Relaxed structures: Hf2InN

In Hf2InN, one N atom in 7 was replaced by C, O or S. All runs used one cell of 28 atoms, in which the atoms and the lattice relaxed.

C substituting for N in Hf2InN (R-3m), 1 in 7, relaxed in r2SCAN:
{"group": "R-3", "cell": {"a": 8.546, "c": 22.371}, "sites": [["C", "3b", 0, 0, 0.5], ["Hf", "6c", 0, 0, 0.2233], ["Hf", "18f", 0.0472, 0.2379, 0.8895], ["Hf", "18f", 0.0482, 0.2391, 0.4438], ["In", "3a", 0, 0, 0], ["In", "18f", 0.0491, 0.2384, 0.6665], ["N", "18f", 0.047, 0.237, 0.1666]]}

C substituting for N in Hf2InN (R-3m), 1 in 7, relaxed in PBEsol:
{"group": "R-3", "cell": {"a": 8.492, "c": 22.21}, "sites": [["C", "3b", 0, 0, 0.5], ["Hf", "6c", 0, 0, 0.2231], ["Hf", "18f", 0.0471, 0.238, 0.8894], ["Hf", "18f", 0.0481, 0.2393, 0.4438], ["In", "3a", 0, 0, 0], ["In", "18f", 0.049, 0.2382, 0.6665], ["N", "18f", 0.0471, 0.2372, 0.1666]]}

O substituting for N in Hf2InN (R-3m), 1 in 7, relaxed in r2SCAN:
{"group": "R-3", "cell": {"a": 8.53, "c": 22.347}, "sites": [["Hf", "6c", 0, 0, 0.2225], ["Hf", "18f", 0.0474, 0.2383, 0.8894], ["Hf", "18f", 0.0485, 0.2426, 0.4429], ["In", "3a", 0, 0, 0], ["In", "18f", 0.0473, 0.238, 0.6667], ["N", "18f", 0.0479, 0.2386, 0.1665], ["O", "3b", 0, 0, 0.5]]}

O substituting for N in Hf2InN (R-3m), 1 in 7, relaxed in PBEsol:
{"group": "R-3", "cell": {"a": 8.482, "c": 22.163}, "sites": [["Hf", "6c", 0, 0, 0.2226], ["Hf", "18f", 0.0474, 0.2383, 0.8894], ["Hf", "18f", 0.0483, 0.242, 0.4432], ["In", "3a", 0, 0, 0], ["In", "18f", 0.0474, 0.238, 0.6667], ["N", "18f", 0.0476, 0.2382, 0.1666], ["O", "3b", 0, 0, 0.5]]}

S substituting for N in Hf2InN (R-3m), 1 in 7, relaxed in r2SCAN:
{"group": "R-3", "cell": {"a": 8.643, "c": 22.375}, "sites": [["Hf", "6c", 0, 0, 0.2227], ["Hf", "18f", 0.0467, 0.2378, 0.8892], ["Hf", "18f", 0.0526, 0.2568, 0.4413], ["In", "3a", 0, 0, 0], ["In", "18f", 0.0532, 0.2374, 0.6656], ["N", "18f", 0.0454, 0.2353, 0.1661], ["S", "3b", 0, 0, 0.5]]}

S substituting for N in Hf2InN (R-3m), 1 in 7, relaxed in PBEsol:
{"group": "R-3", "cell": {"a": 8.59, "c": 22.194}, "sites": [["Hf", "6c", 0, 0, 0.2773], ["Hf", "18f", 0.0461, 0.8086, 0.3892], ["Hf", "18f", 0.0523, 0.7957, 0.9414], ["In", "3b", 0, 0, 0.5], ["In", "18f", 0.053, 0.8156, 0.1656], ["N", "18f", 0.0451, 0.81, 0.6663], ["S", "3a", 0, 0, 0]]}
